Relaxed structures: Co3Ag

In Co3Ag, a fraction x of the Ag atoms was replaced by Cu. Every composition used one cell of 8 atoms with 2 of these sites, and the atoms and the lattice relaxed.

Co3Ag (Pmmn), spin-polarized, relaxed in r2SCAN:
{"group": "Pmmn", "origin": 2, "cell": {"a": 4.162, "b": 5.203, "c": 4.649}, "sites": [["Ag", "2a", 0.25, 0.25, 0.3595], ["Co", "2b", 0.25, 0.75, 0.2888], ["Co", "4e", 0.25, 0.0077, 0.8593]]}

Co3Ag (Pmmn), spin-polarized, relaxed in HSE12:
{"group": "Pmmn", "origin": 2, "cell": {"a": 4.39, "b": 5.433, "c": 4.765}, "sites": [["Ag", "2a", 0.25, 0.25, 0.3465], ["Co", "2b", 0.25, 0.75, 0.3125], ["Co", "4e", 0.25, 0.0072, 0.8537]]}

Co3Ag (Pmmn), spin-polarized, relaxed in HSE06:
{"group": "Pmmn", "origin": 2, "cell": {"a": 4.458, "b": 5.299, "c": 4.672}, "sites": [["Ag", "2a", 0.25, 0.25, 0.3455], ["Co", "2b", 0.25, 0.75, 0.2969], ["Co", "4e", 0.25, 0.5017, 0.8361]]}

Co6CuAg (Pmm2), spin-polarized, relaxed in PBEsol:
{"group": "Pmm2", "cell": {"a": 4.076, "b": 5.086, "c": 4.38}, "sites": [["Ag", "1a", 0, 0, 0.6637], ["Co", "1b", 0, 0.5, 0.67], ["Co", "1c", 0.5, 0, 0.3005], ["Co", "2g", 0, 0.2662, 0.1658], ["Co", "2h", 0.5, 0.2652, 0.8446], ["Cu", "1d", 0.5, 0.5, 0.3449]]}

Co6CuAg (Pmm2), spin-polarized, relaxed in HSE12:
{"group": "Pmm2", "cell": {"a": 4.361, "b": 5.406, "c": 4.524}, "sites": [["Ag", "1a", 0, 0, 0.6775], ["Co", "1b", 0, 0.5, 0.6833], ["Co", "1c", 0.5, 0, 0.2979], ["Co", "2g", 0, 0.2676, 0.1763], ["Co", "2h", 0.5, 0.2706, 0.8308], ["Cu", "1d", 0.5, 0.5, 0.3272]]}

Co3Cu (Pmmn), spin-polarized, relaxed in r2SCAN:
{"group": "Pmmn", "origin": 2, "cell": {"a": 4.073, "b": 4.979, "c": 4.313}, "sites": [["Co", "2b", 0.25, 0.75, 0.3309], ["Co", "4e", 0.25, 0.0012, 0.8348], ["Cu", "2a", 0.25, 0.25, 0.3337]]}
